Computed properties of SrVS3 (P63/mmc)

This crystal was modelled from BaZrSe3 (P63/mmc) by replacing Se by S, then replacing Zr by Hf, then replacing Hf by V, then replacing Ba by Sr.

How was it computed?
Structure relaxed by PBE in a DFT program. Also run on that structure: r2SCAN+rVV10. Relaxed separately: the machine-learned potential MACE-MPA-0.

Computing times, on virtual CPUs of a shared Intel Xeon (Granite Rapids) server
Method | k-points | One run
PBE | 5×5×6 | 45 s on 1 CPU
r2SCAN+rVV10 | 5×5×6 | 2.7 min on 1 CPU
MACE-MPA-0 | n/a | under 1 s on 1 CPU
One run is the wall time to compute the 10-atom cell from scratch, at fixed geometry with those k-points, plus any analysis of its bands, orbitals and charges, which differs between methods.

A machine-learned potential finds that this structure, once disturbed, distorts and gains at least 41 meV per atom. The density of states is a broadened average over interpolated bands, and can be 20% or more from the value at the Fermi level itself. The formation energy's elemental references include the S8 molecule. The spins were started parallel, and another order may lie lower.

Where are the atoms?
The crystal is hexagonal (P63/mmc). Its primitive cell in extended XYZ format, in Å:
10
Lattice="6.5499 0 0 -3.275 5.6724 0 0 0 5.6508" pbc="T T T"
S 3.275 3.769 4.238
S 1.649 0.952 4.238
S 4.901 0.952 4.238
S 0 1.904 1.413
S 1.626 4.721 1.413
S -1.626 4.721 1.413
V 0 0 0
V 0 0 2.825
Sr 3.275 1.891 1.413
Sr 0 3.782 4.238

What is known of its stability?
At 0 K, MACE-MPA-0 finds it unstable against strain.

What does the calculation predict?
Method | Formation energy (eV/atom) | Spin moment per atom (μB) | Volume per atom (Å³) | Density of states at E_F (states/eV per atom)
PBE | −1.286 | 0.15 | 20.99 | 0.71
MACE-MPA-0 | −1.275 | n/a | 20.96 | n/a
r2SCAN+rVV10 | n/a | 0.20 | n/a | 0.51

It has no band gap in PBE, and the states at the Fermi level are mainly V d.